Sc4Os3Ru3Co2 (R-3m)

This crystal was built from Sc2Ru3Co (R-3m) by making a 1 + 1 superlattice of Ru and Os (0001) planes ({111} on the underlying cubic axes).

We optimised the atoms and lattice with plane-wave r2SCAN in our DFT code, keeping the symmetry. We then ran LDA+SOC (VASP) on the result. For comparison we relaxed it with the hybrid HSE06 (our DFT code) and PBEsol (our DFT code).

Computing times, on virtual CPUs of a shared AMD EPYC server
Method | k-points | One run
r2SCAN (our DFT code) | 7×7×7 | 98 s on 2 CPUs
r2SCAN (VASP) | 7×7×7 | not given
PBEsol (our DFT code) | 7×7×7 | 82 s on 2 CPUs
LDA+SOC (VASP) | 7×7×7 | not given
r2SCAN (our DFT code, second run) | 7×7×7 | 90 s on 2 CPUs
HSE06 (our DFT code) | 7×7×7 | 3.6 min on 16 CPUs
PBEsol+DMFT (w2dynamics) | 8×8×8 | not given
One run is the wall time to compute the 12-atom cell from scratch, at fixed geometry with those k-points, plus any analysis of its bands, orbitals and charges, which differs between methods. DMFT's k-points and times are for primitive cells, which can have fewer atoms, and one run covers its bands and all the iterations of its loop.

r2SCAN tends to overstate a metal's moments. HSE06 tends to make a metal's bands too wide and its moments too large, so a GGA is often nearer to measurement. The density of states is a broadened average over interpolated bands, and can be 20% or more from the value at the Fermi level itself. The spins were started parallel, and another order may lie lower.

The crystal is trigonal (R-3m). Its primitive cell in POSCAR format:
Sc4Os3Ru3Co2
1.0
2.5697 -4.4508 0
-5.1393 0 0
-2.5697 -1.4836 -8.2325
Sc Co Os Ru
4 2 3 3
Direct
0.6874 0.3747 0.9379
0.1881 0.3763 0.4356
0.8126 0.6253 0.5621
0.3119 0.6237 0.0644
0.9995 0.9989 0.0016
0.5005 0.0011 0.4984
0.25 0.5 0.75
0.25 0 0.75
0.75 0 0.75
0.75 0.5 0.25
0.75 0 0.25
0.25 0 0.25

Formation energy (eV/atom): r2SCAN gives −0.389, HSE06 gives −0.406, PBEsol gives −0.348
Spin moment per atom (μB): r2SCAN gives 0.17, HSE06 gives 0.16, PBEsol gives 0.08, LDA+SOC gives 0.03
Volume per atom (Å³): r2SCAN gives 15.69, HSE06 gives 15.81, PBEsol gives 15.30
Density of states within 0.4 eV of E_F (states/eV per atom): r2SCAN gives 0.77, HSE06 gives 0.48, PBEsol gives 0.98, LDA+SOC gives 1.08

It has no band gap in r2SCAN. It has none in HSE06 either. Dynamical mean-field theory (PBEsol+DMFT in w2dynamics; U = 7.3 eV and J = 0.88 eV on Co d; U = 4.7 eV and J = 0.62 eV on Ru d) describes the paramagnet at 600 K. Such results depend on U and J. The paramagnet is a Fermi liquid. It has a mass enhancement of 1.3 and no large unscreened d moment.

At 0 K, PBEsol finds no imaginary vibration at the zone centre.